Relaxed structures: Ca2Pt3O8

In Ca2Pt3O8, a fraction x of the Ca atoms was replaced by Sr. Every composition used one cell of 13 atoms with 2 of these sites, and the atoms and the lattice relaxed.

SrCaPt3O8 (R3m), relaxed in PBE (Quantum ESPRESSO):
{"group": "R3m", "cell": {"a": 6.351, "c": 15.76}, "sites": [["Ca", "3a", 0, 0, 0.856], ["O", "3a", 0, 0, 0.3928], ["O", "3a", 0, 0, 0.606], ["O", "9b", 0.0455, 0.5228, 0.4027], ["O", "9b", 0.1818, 0.3635, 0.9316], ["Pt", "9b", 0.1672, 0.3344, 0.333], ["Sr", "3a", 0, 0, 0.1435]]}
